Relaxed structures: In6Se3Te2S

In a sheet of In6Se3Te2S, a fraction x of the In atoms was replaced by Ga. Every composition used one cell of 12 atoms with 6 of these sites, and the atoms and the in-plane lattice relaxed.

A sheet of In6Se3Te2S, relaxed in PBEsol:
12
Lattice="7.0385 -0.0013 0 -3.5181 6.0962 0 0 0 18.5534" pbc="T T F"
Se 4.69 4.058 6.531
Se 1.17 2.026 6.59
Se 1.171 6.09 6.59
In 3.527 2.044 7.816
In -0.024 4.058 7.816
In 3.528 6.071 7.816
In 3.566 2.112 10.587
In -0.102 4.058 10.587
In 3.567 6.003 10.587
S 4.69 4.058 11.724
Te 1.17 2.026 12.061
Te 1.171 6.09 12.061

A sheet of In5GaSe3Te2S, relaxed in PBEsol:
12
Lattice="6.9478 -0.0013 0 -3.4728 6.0567 0 0 0 18.4783" pbc="T T F"
Se -2.268 4.033 6.484
Se 1.127 2.057 6.565
Se 1.128 6.007 6.565
In 3.489 2.038 7.744
In 3.49 6.025 7.744
In -0.031 4.032 7.917
In 3.535 2.106 10.502
Ga -0.128 4.032 10.549
In -3.412 5.958 10.502
S -2.198 4.032 11.611
Te 1.093 2.112 11.918
Te 1.094 5.952 11.918

A sheet of In2Ga4Se3Te2S, relaxed in PBEsol:
12
Lattice="6.7379 -0.0186 0 -3.383 5.8663 0 0 0 18.1782" pbc="T T F"
Se -2.176 3.988 6.499
Se 0.994 1.974 6.573
Se 1.131 5.728 6.574
Ga 3.365 5.814 7.622
In 3.372 1.954 7.778
Ga -0.044 3.894 7.766
Ga -0.126 3.895 10.228
In -3.328 5.772 10.206
Ga 3.435 2.046 10.371
S -2.171 3.834 11.342
Te 1.137 2.055 11.653
Te 1.003 5.822 11.652

A sheet of InGa5Se3Te2S, relaxed in PBEsol:
12
Lattice="6.6679 -0.0203 0 -3.3494 5.8038 0 0 0 18.0782" pbc="T T F"
Se 4.45 3.813 6.523
Se 1.12 1.958 6.583
Se 1.054 5.788 6.583
Ga 3.327 5.759 7.591
Ga 3.337 1.934 7.734
Ga -0.034 3.857 7.734
Ga 3.388 2.006 10.18
Ga -0.122 3.849 10.18
In 3.366 5.69 10.16
S 4.496 3.733 11.25
Te 1.162 2.032 11.581
Te 0.969 5.79 11.581

A sheet of Ga6Se3Te2S, relaxed in PBEsol:
12
Lattice="6.6062 -0.0012 0 -3.3021 5.7217 0 0 0 17.9782" pbc="T T F"
Se 4.402 3.808 6.492
Se 1.099 1.902 6.571
Se 1.099 5.716 6.571
Ga 3.315 1.926 7.685
Ga -0.031 3.809 7.685
Ga 3.316 5.691 7.685
Ga 3.362 2.009 10.113
Ga -0.126 3.809 10.113
Ga 3.363 5.608 10.113
S 4.402 3.808 11.154
Te 1.099 1.902 11.457
Te 1.099 5.716 11.457
